Relaxed structures: HfPdNi2Si4

In HfPdNi2Si4, every Hf atom was replaced by Zr or Nb. Each began in the structure of HfPdNi2Si4, and the atoms and the lattice relaxed within its symmetry.

ZrPdNi2Si4 (Pm), unstable to distortion according to a learned potential, relaxed in PBEsol (VASP):
{"group": "Pm", "cell": {"a": 5.147, "b": 3.644, "c": 6.024, "beta": 103.29}, "sites": [["Ni", "1a", 0.0349, 0, 0.1388], ["Ni", "1b", 0.3903, 0.5, 0.7001], ["Pd", "1b", 0.9029, 0.5, 0.7869], ["Si", "1a", 0.1281, 0, 0.6285], ["Si", "1a", 0.6148, 0, 0.9189], ["Si", "1b", 0.0148, 0.5, 0.3537], ["Si", "1b", 0.3283, 0.5, 0.076], ["Zr", "1a", 0.5859, 0, 0.3971]]}

NbPdNi2Si4 (Pm), held on the lattice of HfPdNi2Si4, relaxed in PBEsol (VASP):
{"group": "Pm", "cell": {"a": 5.31, "b": 3.663, "c": 5.704, "beta": 102.18}, "sites": [["Nb", "1a", 0.5867, 0, 0.399], ["Ni", "1a", 0.0438, 0, 0.1645], ["Ni", "1b", 0.4203, 0.5, 0.7128], ["Pd", "1b", 0.935, 0.5, 0.7858], ["Si", "1a", 0.1526, 0, 0.5894], ["Si", "1a", 0.6285, 0, 0.9243], ["Si", "1b", 0.3366, 0.5, 0.1012], ["Si", "1b", 0.8965, 0.5, 0.3231]]}
